Relaxed structures from a DFT study of Fe on Al's site in AlAs (F-43m)

They can include metastable forms, forms that only their symmetry keeps from distorting, and reference structures, such as a clean host or a free molecule. Many lattices were held, and may come from another functional.

A supercell with the defect (31 Al, 32 As and 1 Fe atoms, charge -1, net moment 4 μB), relaxed in r2SCAN:
64
Lattice="0 11.3537 0 -11.3537 0 0 0 0 11.3537" pbc="T T T"
Al -5.677 -0.001 0
Fe 0 0 0
Al -8.522 2.828 0.024
Al -5.677 5.676 0
Al 0 5.676 0
Al -2.832 8.525 0.024
As -9.93 1.406 1.407
As -4.254 1.42 1.42
As -1.418 4.249 1.417
As -7.091 4.264 1.42
As -9.936 7.104 1.417
As -4.263 7.089 1.42
As -7.099 9.933 1.42
As -1.424 9.947 1.407
Al -8.522 0.023 2.828
Al -11.331 2.818 2.818
Al -5.675 2.836 2.837
Al -8.522 5.678 2.835
Al -2.832 5.675 2.834
Al -5.678 8.517 2.837
Al -0.023 8.535 2.818
Al -2.831 11.33 2.828
As -1.418 1.416 4.249
As -9.936 9.937 4.249
As -7.091 1.419 4.264
As -9.939 4.257 4.257
As -4.254 4.257 4.258
As -7.1 7.095 4.258
As -1.415 7.096 4.257
As -4.262 9.933 4.264
Al -5.677 -0.001 5.677
Al 0 -0.001 5.677
Al -8.522 2.834 5.679
Al -2.832 2.834 5.675
Al -5.677 5.676 5.677
Al 0 5.676 5.677
Al -8.522 8.519 5.675
Al -2.832 8.519 5.679
As -9.936 1.416 7.105
As -4.263 1.419 7.09
As -7.1 4.257 7.096
As -1.415 4.257 7.097
As -9.939 7.096 7.097
As -4.254 7.095 7.096
As -7.091 9.933 7.09
As -1.418 9.937 7.105
Al -2.832 0.023 8.526
Al -5.678 2.836 8.517
Al -0.023 2.817 8.536
Al -8.522 5.675 8.52
Al -2.832 5.678 8.52
Al -11.331 8.535 8.536
Al -5.675 8.517 8.517
Al -8.522 11.33 8.526
As -7.099 1.42 9.934
As -1.424 1.406 9.947
As -9.936 4.249 9.937
As -4.263 4.264 9.934
As -7.091 7.089 9.934
As -1.418 7.104 9.937
As -9.93 9.947 9.947
As -4.254 9.933 9.934
Al -2.832 2.828 11.33
Al -8.522 8.525 11.33

A supercell with the defect (107 Al, 108 As and 1 Fe atoms, charge -1, net moment 4 μB), relaxed in r2SCAN:
216
Lattice="0 17.0306 0 -17.0306 0 0 0 0 17.0306" pbc="T T T"
Al -11.363 0 0
Al -5.667 0 0
Fe 0.002 0.001 -0.001
Al -14.198 2.827 0.026
Al -8.515 2.837 0
Al -11.35 5.68 0.001
Al -5.68 5.68 -0.001
Al 0 5.664 0
Al -14.194 8.515 0
Al -8.515 8.516 0
Al -2.836 8.516 0
Al -11.35 11.351 -0.001
Al -5.68 11.351 0.001
Al 0 11.366 0
Al -8.515 14.193 0
Al -2.831 14.204 0.025
As -15.606 1.407 1.407
As -9.936 1.419 1.419
As -4.253 1.42 1.42
As -1.419 4.245 1.417
As -12.763 4.265 1.418
As -7.097 4.258 1.421
As -15.612 7.093 1.419
As -9.933 7.1 1.421
As -4.256 7.095 1.42
As -12.775 9.936 1.42
As -7.098 9.931 1.42
As -1.418 9.937 1.418
As -15.612 12.785 1.416
As -9.934 12.772 1.421
As -4.267 12.766 1.418
As -12.778 15.611 1.42
As -7.095 15.612 1.419
As -1.424 15.625 1.406
Al -14.199 0.026 2.827
Al -8.515 0 2.837
Al -17.006 2.816 2.816
Al -11.355 2.84 2.84
Al -5.671 2.833 2.833
Al -14.191 5.672 2.838
Al -8.515 5.677 2.839
Al -2.83 5.668 2.831
Al -11.356 8.517 2.838
Al -5.674 8.515 2.838
Al 0 8.516 2.836
Al -14.2 11.363 2.831
Al -8.516 11.354 2.838
Al -2.838 11.359 2.838
Al -11.359 14.198 2.833
Al -5.675 14.191 2.839
Al -0.025 14.215 2.815
Al -2.831 17.006 2.826
As -1.418 1.416 4.245
As -15.612 15.614 4.245
As -12.763 1.418 4.266
As -7.096 1.42 4.258
As -15.615 4.257 4.257
As -9.933 4.259 4.26
As -4.256 4.256 4.256
As -12.774 7.096 4.258
As -7.095 7.096 4.258
As -1.419 7.095 4.256
As -15.611 9.936 4.256
As -9.936 9.935 4.258
As -4.256 9.934 4.258
As -12.775 12.775 4.256
As -7.097 12.771 4.259
As -1.415 12.774 4.257
As -9.934 15.61 4.258
As -4.267 15.613 4.265
Al -11.35 0.001 5.68
Al -5.679 -0.001 5.679
Al 0 0 5.664
Al -14.192 2.838 5.672
Al -8.514 2.839 5.677
Al -2.83 2.831 5.667
Al -17.028 5.675 5.675
Al -11.355 5.677 5.677
Al -5.673 5.675 5.674
Al -14.194 8.517 5.675
Al -8.515 8.516 5.676
Al -2.837 8.515 5.675
Al -11.357 11.356 5.674
Al -5.675 11.354 5.676
Al -0.002 11.356 5.674
Al -14.2 14.2 5.667
Al -8.516 14.192 5.677
Al -2.838 14.193 5.671
As -15.612 1.418 7.094
As -9.933 1.42 7.1
As -4.256 1.42 7.095
As -12.774 4.258 7.097
As -7.095 4.258 7.096
As -1.419 4.256 7.095
As -15.612 7.097 7.097
As -9.935 7.096 7.097
As -4.257 7.096 7.096
As -12.774 9.935 7.096
As -7.096 9.934 7.096
As -1.419 9.934 7.097
As -15.611 12.774 7.095
As -9.936 12.772 7.096
As -4.256 12.773 7.096
As -12.775 15.611 7.095
As -7.098 15.61 7.099
As -1.418 15.612 7.093
Al -14.195 0 8.515
Al -8.515 0 8.515
Al -2.836 0 8.515
Al -11.357 2.838 8.517
Al -5.674 2.838 8.514
Al 0 2.836 8.515
Al -14.194 5.675 8.517
Al -8.515 5.676 8.515
Al -2.837 5.675 8.514
Al -11.355 8.515 8.515
Al -5.675 8.515 8.515
Al 0 8.515 8.515
Al -14.194 11.355 8.514
Al -8.515 11.354 8.515
Al -2.837 11.356 8.516
Al -11.356 14.193 8.514
Al -5.674 14.193 8.516
Al 0 14.195 8.515
As -12.775 1.42 9.936
As -7.098 1.42 9.931
As -1.419 1.418 9.938
As -15.612 4.256 9.937
As -9.936 4.258 9.935
As -4.257 4.258 9.934
As -12.774 7.095 9.935
As -7.096 7.096 9.934
As -1.419 7.096 9.934
As -15.612 9.934 9.934
As -9.935 9.934 9.934
As -4.257 9.935 9.935
As -12.774 12.772 9.934
As -7.095 12.772 9.934
As -1.419 12.774 9.936
As -15.612 15.612 9.938
As -9.933 15.61 9.931
As -4.256 15.611 9.936
Al -11.351 -0.001 11.351
Al -5.68 0.001 11.351
Al 0 0 11.366
Al -14.201 2.831 11.363
Al -8.516 2.838 11.354
Al -2.839 2.838 11.359
Al -11.358 5.674 11.356
Al -5.676 5.677 11.354
Al -0.003 5.675 11.356
Al -14.194 8.514 11.355
Al -8.515 8.515 11.354
Al -2.837 8.516 11.355
Al -17.028 11.356 11.355
Al -11.355 11.354 11.354
Al -5.673 11.356 11.356
Al -14.192 14.193 11.359
Al -8.515 14.192 11.353
Al -2.83 14.2 11.363
As -15.613 1.416 12.786
As -9.935 1.42 12.773
As -4.268 1.418 12.765
As -12.776 4.255 12.775
As -7.098 4.259 12.771
As -1.416 4.257 12.774
As -15.612 7.094 12.775
As -9.936 7.096 12.772
As -4.257 7.096 12.772
As -12.774 9.934 12.773
As -7.095 9.934 12.772
As -1.419 9.936 12.774
As -15.615 12.773 12.774
As -9.933 12.771 12.771
As -4.256 12.774 12.775
As -12.763 15.612 12.765
As -7.097 15.61 12.772
As -1.419 15.614 12.785
Al -8.515 0 14.193
Al -2.832 0.026 14.203
Al -11.36 2.833 14.198
Al -5.676 2.84 14.191
Al -0.026 2.815 14.215
Al -14.201 5.667 14.2
Al -8.516 5.677 14.192
Al -2.839 5.672 14.192
Al -11.357 8.514 14.193
Al -5.674 8.517 14.192
Al 0 8.515 14.195
Al -14.192 11.358 14.192
Al -8.514 11.354 14.192
Al -2.83 11.363 14.199
Al -17.006 14.215 14.214
Al -11.355 14.191 14.191
Al -5.671 14.198 14.197
Al -14.199 17.005 14.204
As -12.778 1.419 15.612
As -7.095 1.419 15.612
As -1.426 1.406 15.625
As -15.613 4.245 15.615
As -9.935 4.258 15.611
As -4.268 4.265 15.613
As -12.775 7.094 15.611
As -7.098 7.099 15.61
As -1.419 7.093 15.613
As -15.612 9.937 15.612
As -9.933 9.931 15.61
As -4.256 9.936 15.611
As -12.763 12.765 15.613
As -7.096 12.772 15.61
As -1.418 12.785 15.614
As -15.606 15.623 15.624
As -9.936 15.611 15.612
As -4.253 15.611 15.611
Al -2.832 2.828 17.005
Al -14.198 14.204 17.005

A supercell with the defect (31 Al, 32 As and 1 Fe atoms, charge -1, net moment 4 μB), relaxed in HSE06 with r2SCAN's correction to the forces for the k-mesh:
64
Lattice="0 11.3524 0 -11.3524 0 0 0 0 11.3524" pbc="T T T"
Fe -11.35 0.001 0.001
Al -5.676 0 0
Al -8.513 2.836 0.023
Al 0 5.677 0
Al -2.838 8.518 0.024
As -9.909 1.426 1.422
As -4.254 1.42 1.42
As -1.419 4.248 1.417
As -7.087 4.267 1.422
As -9.935 7.103 1.417
As -4.266 7.085 1.422
As -7.1 9.932 1.421
As -1.444 9.926 1.423
Al -8.516 0.026 2.832
Al -11.327 2.823 2.821
Al -5.674 2.837 2.836
Al -8.52 5.679 2.834
Al -2.831 5.674 2.834
Al -5.678 8.517 2.836
Al -0.024 8.53 2.821
Al -2.836 11.328 2.832
As -1.418 1.416 4.248
As -9.936 9.936 4.248
As -7.088 1.42 4.266
As -9.937 4.259 4.26
As -4.254 4.257 4.258
As -7.1 7.095 4.258
As -1.416 7.093 4.26
As -4.265 9.932 4.267
Al -5.676 0.001 5.676
Al 0 0 5.676
Al -8.521 2.834 5.678
Al -2.83 2.834 5.673
Al -5.676 5.677 5.676
Al 0.001 5.676 5.676
Al -8.521 8.52 5.673
Al -2.831 8.519 5.678
As -9.936 1.416 7.105
As -4.264 1.42 7.087
As -7.1 4.257 7.095
As -1.415 4.258 7.094
As -9.937 7.093 7.094
As -4.254 7.095 7.095
As -7.089 9.932 7.087
As -1.418 9.936 7.105
Al -2.836 0.025 8.52
Al -5.677 2.837 8.515
Al -0.024 2.822 8.531
Al -8.52 5.675 8.517
Al -2.831 5.679 8.517
Al -11.328 8.53 8.53
Al -5.674 8.516 8.515
Al -8.517 11.328 8.521
As -7.099 1.42 9.933
As -1.443 1.422 9.932
As -9.935 4.249 9.936
As -4.266 4.266 9.932
As -7.088 7.085 9.932
As -1.419 7.103 9.936
As -9.913 9.926 9.931
As -4.255 9.932 9.933
Al -2.837 2.834 11.326
Al -8.514 8.518 11.326
Al -5.675 5.677 11.351

A supercell with the defect (31 Al, 32 As and 1 Fe atoms, charge -1, net moment 4 μB), relaxed in PBEsol with r2SCAN's correction to the forces for the k-mesh:
64
Lattice="0 11.3638 0 -11.3638 0 0 0 0 11.3638" pbc="T T T"
Al -5.681 0 0
Fe 0 0 0
Al -8.529 2.828 0.026
Al -5.681 5.682 0
Al 0 5.682 0
Al -2.834 8.537 0.026
As -9.955 1.372 1.373
As -4.26 1.422 1.423
As -1.419 4.249 1.415
As -7.098 4.267 1.423
As -9.945 7.114 1.415
As -4.266 7.096 1.423
As -7.105 9.941 1.423
As -1.41 9.991 1.373
Al -8.529 0.027 2.827
Al -11.344 2.804 2.803
Al -5.678 2.842 2.841
Al -8.533 5.683 2.836
Al -2.83 5.681 2.836
Al -5.685 8.522 2.841
Al -0.019 8.561 2.803
Al -2.834 11.338 2.827
As -7.098 1.422 4.268
As -1.419 1.414 4.25
As -9.954 4.25 4.251
As -4.254 4.263 4.264
As -7.111 7.1 4.264
As -1.41 7.113 4.251
As -9.945 9.949 4.25
As -4.266 9.94 4.268
Al -5.681 0 5.681
Al 0 0 5.681
Al -8.533 2.837 5.682
Al -2.83 2.837 5.68
Al -5.681 5.682 5.681
Al 0 5.682 5.681
Al -8.533 8.528 5.68
Al -2.83 8.528 5.682
As -9.945 1.414 7.114
As -4.266 1.422 7.097
As -7.111 4.263 7.101
As -1.41 4.25 7.113
As -9.954 7.113 7.113
As -4.254 7.1 7.101
As -7.098 9.94 7.097
As -1.419 9.949 7.114
Al -2.834 0.027 8.536
Al -5.685 2.842 8.522
Al -8.533 5.681 8.527
Al -2.83 5.683 8.527
Al -5.678 8.522 8.522
Al -8.529 11.338 8.536
Al -0.019 2.804 8.56
Al -11.344 8.561 8.56
As -7.105 1.422 9.942
As -9.945 4.249 9.949
As -4.266 4.267 9.941
As -7.098 7.096 9.941
As -1.419 7.114 9.949
As -4.26 9.941 9.942
As -1.41 1.372 9.992
As -9.955 9.991 9.992
Al -2.834 2.828 11.337
Al -8.529 8.537 11.337
